Relaxed structures: Sc4CN

Films of Sc4CN with (010) faces were cut to different thicknesses. Each has the bulk's composition, and bare surfaces. Indices refer to the conventional cell of the ordered crystal (C2/m). On the hexagonal axes of the simpler crystal in which C and N aren't told apart, (010) is of the type {11-20}. The in-plane lattice was held at the bulk's, and all atoms relaxed.

Sc4CN (C2/m), relaxed in r2SCAN+D3(BJ):
{"group": "C2/m", "cell": {"a": 10.902, "b": 3.261, "c": 5.638, "beta": 99.94}, "sites": [["C", "2a", 0, 0, 0], ["N", "2d", 0, 0.5, 0.5], ["Sc", "4i", 0.1132, 0, 0.3729], ["Sc", "4i", 0.1155, 0.5, 0.8699]]}

The (010) surface of Sc4CN (C2/m), 4.9 Å film, relaxed in r2SCAN:
18
Lattice="5.6639 -0.0014 0 -1.8866 10.8207 0 0 0 16.2446" pbc="T T F"
Sc 4.53 1.066 6.406
Sc -0.753 9.754 6.406
Sc 2.945 4.227 6.543
Sc 0.832 6.593 6.543
C -0.943 5.41 6.619
N 2.832 -0.001 6.679
C 0 0 8.122
Sc 1.911 1.27 8.122
Sc -0.003 4.141 8.122
N 1.889 5.41 8.122
Sc 3.78 6.678 8.122
Sc 1.866 9.549 8.122
N 2.832 -0.001 9.565
C -0.943 5.41 9.625
Sc 2.945 4.227 9.702
Sc 0.832 6.593 9.702
Sc 4.53 1.066 9.838
Sc -0.753 9.754 9.838

The (010) surface of Sc4CN (C2/m), 4.9 Å film, relaxed in PBEsol:
18
Lattice="5.612 0 0 -1.8667 10.7269 0 0 0 16.2446" pbc="T T F"
Sc 4.498 1.093 6.487
Sc -0.752 9.634 6.487
Sc 2.895 4.19 6.577
C -0.933 5.363 6.614
Sc 0.85 6.537 6.577
N 2.806 0 6.655
C 0 0 8.122
Sc 1.911 1.256 8.122
Sc -0.023 4.099 8.122
N 1.873 5.363 8.122
Sc 3.768 6.628 8.122
Sc 1.834 9.471 8.122
N 2.806 0 9.59
C -0.933 5.363 9.63
Sc 2.895 4.19 9.668
Sc 0.85 6.537 9.668
Sc 4.498 1.093 9.758
Sc -0.752 9.634 9.758

The (010) surface of Sc4CN (C2/m), 4.9 Å film, relaxed in r2SCAN+D3(BJ):
18
Lattice="5.6376 -0.0016 0 -1.8783 10.7405 0 0 0 16.2446" pbc="T T F"
Sc 4.514 1.066 6.401
Sc -0.755 9.673 6.401
Sc 2.922 4.188 6.541
Sc 0.837 6.551 6.541
C -0.939 5.37 6.616
N 2.819 -0.001 6.677
C 0 0 8.122
Sc 1.903 1.265 8.122
Sc -0.007 4.103 8.122
N 1.88 5.369 8.122
Sc 3.766 6.636 8.122
Sc 1.856 9.474 8.122
N 2.819 -0.001 9.568
C -0.939 5.37 9.629
Sc 2.922 4.188 9.704
Sc 0.837 6.551 9.704
Sc 4.514 1.066 9.843
Sc -0.755 9.673 9.843

The (010) surface of Sc4CN (C2/m), 6.5 Å film, relaxed in r2SCAN:
24
Lattice="5.6639 -0.0014 0 -1.8866 10.8207 0 0 0 17.8669" pbc="T T F"
Sc 4.517 1.097 6.517
Sc 2.953 4.234 6.506
Sc 0.825 6.585 6.506
Sc -0.739 9.722 6.517
C -0.943 5.41 6.662
N 2.832 -0.001 6.822
N 1.889 5.41 7.93
C 0 0 7.995
Sc 0.013 4.131 8.092
Sc 3.764 6.688 8.092
Sc 1.889 1.26 8.217
Sc 1.888 9.559 8.217
Sc 2.831 4.149 9.65
Sc 0.946 6.67 9.65
Sc 4.707 1.278 9.775
Sc -0.93 9.541 9.775
N 2.832 -0.001 9.937
C -0.943 5.41 9.872
N 1.889 5.41 11.045
C 0 0 11.205
Sc 0.204 4.312 11.35
Sc 3.573 6.508 11.35
Sc 1.768 1.175 11.361
Sc 2.009 9.645 11.361

The (010) surface of Sc4CN (C2/m), 6.5 Å film, relaxed in PBEsol:
24
Lattice="5.612 0 0 -1.8667 10.7269 0 0 0 17.8669" pbc="T T F"
Sc 4.484 1.103 6.536
Sc -0.739 9.624 6.536
Sc 2.91 4.191 6.556
Sc 0.836 6.536 6.556
C -0.933 5.363 6.666
N 2.806 0 6.779
C 0 0 7.998
N 1.873 5.363 7.973
Sc 0 4.099 8.12
Sc 3.745 6.628 8.12
Sc 1.891 1.241 8.213
Sc 1.855 9.486 8.213
Sc 4.679 1.265 9.746
Sc 2.788 4.122 9.654
Sc 0.957 6.605 9.654
Sc -0.933 9.462 9.746
N 2.806 0 9.894
C -0.933 5.363 9.869
N 1.873 5.363 11.088
C 0 0 11.201
Sc 1.769 1.173 11.31
Sc 0.194 4.261 11.331
Sc 3.551 6.466 11.331
Sc 1.976 9.554 11.31

The (010) surface of Sc4CN (C2/m), 6.5 Å film, relaxed in r2SCAN+D3(BJ):
24
Lattice="5.6376 -0.0016 0 -1.8783 10.7405 0 0 0 17.8669" pbc="T T F"
Sc 4.502 1.094 6.511
Sc 2.932 4.19 6.508
Sc 0.828 6.549 6.508
Sc -0.742 9.645 6.511
C -0.939 5.37 6.652
N 2.819 -0.001 6.817
N 1.88 5.369 7.936
C 0 0 8.001
Sc 0.011 4.095 8.091
Sc 3.749 6.644 8.091
Sc 1.884 1.256 8.218
Sc 1.876 9.483 8.218
Sc 2.815 4.113 9.649
Sc 0.945 6.626 9.649
Sc 4.688 1.273 9.776
Sc -0.928 9.465 9.776
N 2.819 -0.001 9.931
C -0.939 5.37 9.866
N 1.88 5.369 11.05
C 0 0 11.215
Sc 1.767 1.179 11.359
Sc 0.197 4.275 11.356
Sc 3.563 6.464 11.356
Sc 1.992 9.56 11.359

The (010) surface of Sc4CN (C2/m), 8.1 Å film, relaxed in r2SCAN:
30
Lattice="5.6639 -0.0014 0 -1.8866 10.8207 0 0 0 19.4892" pbc="T T F"
Sc 4.523 1.09 6.445
Sc -0.745 9.729 6.445
Sc 2.952 4.215 6.561
C -0.943 5.41 6.609
Sc 0.825 6.604 6.561
N 2.832 -0.001 6.72
C 0 0 7.988
N 1.889 5.41 8.007
Sc 0 4.155 8.106
Sc 3.778 6.664 8.106
Sc 1.904 1.246 8.152
Sc 1.874 9.573 8.152
N 2.832 -0.001 9.745
Sc 4.732 1.241 9.745
Sc 2.794 4.186 9.745
C -0.943 5.41 9.745
Sc 0.983 6.633 9.745
Sc -0.955 9.579 9.745
Sc 1.904 1.246 11.338
Sc 1.874 9.573 11.338
Sc 0 4.155 11.383
Sc 3.778 6.664 11.383
C 0 0 11.501
N 1.889 5.41 11.482
N 2.832 -0.001 12.77
Sc 2.952 4.215 12.928
C -0.943 5.41 12.88
Sc 0.825 6.604 12.928
Sc 4.523 1.09 13.044
Sc -0.745 9.729 13.044

The (010) surface of Sc4CN (C2/m), 8.1 Å film, relaxed in PBEsol:
30
Lattice="5.612 0 0 -1.8667 10.7269 0 0 0 19.4892" pbc="T T F"
Sc 4.488 1.103 6.503
Sc -0.743 9.624 6.503
Sc 2.908 4.182 6.6
C -0.933 5.363 6.63
Sc 0.837 6.545 6.6
N 2.806 0 6.724
C 0 0 8.002
N 1.873 5.363 8.034
Sc -0.006 4.117 8.131
Sc 3.751 6.61 8.131
Sc 1.892 1.231 8.175
Sc 1.853 9.496 8.175
N 2.806 0 9.745
Sc 4.691 1.236 9.745
Sc 2.762 4.151 9.745
C -0.933 5.363 9.745
Sc 0.983 6.576 9.745
Sc -0.945 9.491 9.745
Sc 1.892 1.231 11.314
Sc 1.853 9.496 11.314
Sc -0.006 4.117 11.358
Sc 3.751 6.61 11.358
C 0 0 11.487
N 1.873 5.363 11.455
N 2.806 0 12.766
Sc 2.908 4.182 12.889
C -0.933 5.363 12.859
Sc 0.837 6.545 12.889
Sc 4.488 1.103 12.986
Sc -0.743 9.624 12.986

The (010) surface of Sc4CN (C2/m), 8.1 Å film, relaxed in r2SCAN+D3(BJ):
30
Lattice="5.6376 -0.0016 0 -1.8783 10.7405 0 0 0 19.4892" pbc="T T F"
Sc 4.508 1.089 6.445
Sc -0.748 9.65 6.445
Sc 2.931 4.172 6.568
C -0.939 5.37 6.607
Sc 0.828 6.566 6.568
N 2.819 -0.001 6.72
C 0 0 7.994
N 1.88 5.369 8.015
Sc -0.002 4.117 8.108
Sc 3.761 6.622 8.108
Sc 1.896 1.243 8.154
Sc 1.863 9.496 8.154
N 2.819 -0.001 9.745
Sc 4.711 1.239 9.745
Sc 2.778 4.148 9.745
C -0.939 5.37 9.745
Sc 0.981 6.591 9.745
Sc -0.951 9.5 9.745
Sc 1.896 1.243 11.335
Sc 1.863 9.496 11.335
Sc -0.002 4.117 11.381
Sc 3.761 6.622 11.381
C 0 0 11.496
N 1.88 5.369 11.475
N 2.819 -0.001 12.77
Sc 2.931 4.172 12.921
C -0.939 5.37 12.883
Sc 0.828 6.566 12.921
Sc 4.508 1.089 13.044
Sc -0.748 9.65 13.044

The (010) surface of Sc4CN (C2/m), 9.7 Å film, relaxed in r2SCAN:
36
Lattice="5.6639 -0.0014 0 -1.8866 10.8207 0 0 0 21.1115" pbc="T T F"
Sc 4.516 1.086 6.45
Sc -0.739 9.733 6.45
Sc 2.956 4.218 6.535
Sc 0.821 6.601 6.535
C -0.943 5.41 6.615
N 2.832 -0.001 6.768
C 0 0 7.975
N 1.889 5.41 7.974
Sc 0.004 4.148 8.09
Sc 3.773 6.671 8.09
Sc 1.891 1.249 8.178
Sc 1.887 9.571 8.178
Sc 2.805 4.188 9.713
Sc 0.972 6.631 9.713
N 2.832 -0.001 9.797
Sc 4.717 1.242 9.754
C -0.943 5.41 9.768
Sc -0.939 9.577 9.754
C 0 0 11.343
N 1.889 5.41 11.314
Sc 1.915 1.221 11.399
Sc 0.004 4.167 11.358
Sc 3.773 6.653 11.358
Sc 1.862 9.598 11.399
Sc 2.83 4.16 12.933
Sc 0.947 6.659 12.933
Sc 4.717 1.261 13.022
Sc -0.939 9.558 13.022
N 2.832 -0.001 13.137
C -0.943 5.41 13.137
N 1.889 5.41 14.344
C 0 0 14.497
Sc 1.765 1.191 14.577
Sc 2.013 9.628 14.577
Sc 0.204 4.323 14.662
Sc 3.573 6.497 14.662

The (010) surface of Sc4CN (C2/m), 9.7 Å film, relaxed in PBEsol:
36
Lattice="5.612 0 0 -1.8667 10.7269 0 0 0 21.1115" pbc="T T F"
Sc 4.481 1.096 6.508
Sc -0.736 9.63 6.508
Sc 2.911 4.184 6.585
C -0.933 5.363 6.641
Sc 0.834 6.543 6.585
N 2.806 0 6.77
C 0 0 7.997
N 1.873 5.363 8.015
Sc -0.003 4.113 8.129
Sc 3.749 6.613 8.129
Sc 1.883 1.232 8.209
Sc 1.862 9.495 8.209
Sc 2.778 4.152 9.727
Sc 0.968 6.575 9.727
N 2.806 0 9.794
Sc 4.673 1.236 9.757
C -0.933 5.363 9.771
Sc -0.928 9.491 9.757
C 0 0 11.341
N 1.873 5.363 11.318
Sc 1.901 1.212 11.384
Sc 0.006 4.127 11.354
Sc 3.739 6.6 11.354
Sc 1.844 9.515 11.384
Sc 2.796 4.131 12.903
Sc 0.95 6.596 12.903
Sc 4.682 1.25 12.983
Sc -0.937 9.477 12.983
N 2.806 0 13.097
C -0.933 5.363 13.115
N 1.873 5.363 14.342
C 0 0 14.47
Sc 1.767 1.179 14.526
Sc 1.978 9.548 14.526
Sc 0.197 4.267 14.604
Sc 3.548 6.46 14.604

The (010) surface of Sc4CN (C2/m), 9.7 Å film, relaxed in r2SCAN+D3(BJ):
36
Lattice="5.6376 -0.0016 0 -1.8783 10.7405 0 0 0 21.1115" pbc="T T F"
Sc 4.501 1.084 6.451
Sc 2.935 4.173 6.546
Sc 0.824 6.566 6.546
Sc -0.741 9.655 6.451
C -0.939 5.37 6.614
N 2.819 -0.001 6.77
C 0 0 7.983
N 1.88 5.369 7.983
Sc 0.003 4.11 8.095
Sc 3.757 6.629 8.095
Sc 1.883 1.245 8.184
Sc 1.876 9.494 8.184
Sc 2.79 4.149 9.715
Sc 0.969 6.589 9.715
N 2.819 -0.001 9.798
Sc 4.696 1.241 9.755
C -0.939 5.37 9.768
Sc -0.936 9.498 9.755
C 0 0 11.343
N 1.88 5.369 11.314
Sc 1.909 1.219 11.397
Sc 0.003 4.128 11.356
Sc 3.756 6.611 11.356
Sc 1.851 9.52 11.397
Sc 2.815 4.123 12.927
Sc 0.944 6.615 12.927
Sc 4.696 1.258 13.017
Sc -0.937 9.48 13.017
N 2.819 -0.001 13.128
C -0.939 5.37 13.129
N 1.88 5.369 14.341
C 0 0 14.498
Sc 1.763 1.196 14.566
Sc 1.996 9.543 14.566
Sc 0.198 4.284 14.661
Sc 3.562 6.455 14.661
